Relaxed structures: BaY2Zr

A uniaxial stress strained BaY2Zr along [1-100]. Positive strain is tensile. Indices refer to the conventional cell of the ordered crystal (P-6m2). The atoms and the rest of the lattice relaxed, so that the only stress is the imposed one.

BaY2Zr (P-6m2), -1% uniaxial strain along [1-100], relaxed in PBEsol (VASP):
{"group": "Amm2", "cell": {"a": 11.814, "b": 3.547, "c": 6.054}, "sites": [["Ba", "2a", 0, 0, 0.6654], ["Y", "4c", 0.2843, 0, 0.9989], ["Zr", "2b", 0.5, 0, 0.3367]]}

BaY2Zr (P-6m2), -0.5% uniaxial strain along [1-100], relaxed in PBEsol (VASP):
{"group": "Amm2", "cell": {"a": 11.809, "b": 3.539, "c": 6.084}, "sites": [["Ba", "2a", 0, 0, 0.6659], ["Y", "4c", 0.2843, 0, 0.9995], ["Zr", "2b", 0.5, 0, 0.3351]]}

BaY2Zr (P-6m2), +0.5% uniaxial strain along [1-100], relaxed in PBEsol (VASP):
{"group": "Amm2", "cell": {"a": 11.797, "b": 3.522, "c": 6.145}, "sites": [["Ba", "2a", 0, 0, 0.3324], ["Y", "4c", 0.2844, 0, 0.9996], ["Zr", "2b", 0.5, 0, 0.6685]]}

BaY2Zr (P-6m2), +1% uniaxial strain along [1-100], relaxed in PBEsol (VASP):
{"group": "Amm2", "cell": {"a": 11.789, "b": 3.514, "c": 6.176}, "sites": [["Ba", "2a", 0, 0, 0.3313], ["Y", "4c", 0.2845, 0, 0.9992], ["Zr", "2b", 0.5, 0, 0.6703]]}

BaY2Zr (P-6m2), +1% uniaxial strain along [1-100], other dimensions held, relaxed in PBEsol (VASP):
{"group": "Amm2", "cell": {"a": 11.803, "b": 3.53, "c": 6.176}, "sites": [["Ba", "2a", 0, 0, 0.3323], ["Y", "4c", 0.2848, 0, 0.9993], ["Zr", "2b", 0.5, 0, 0.669]]}
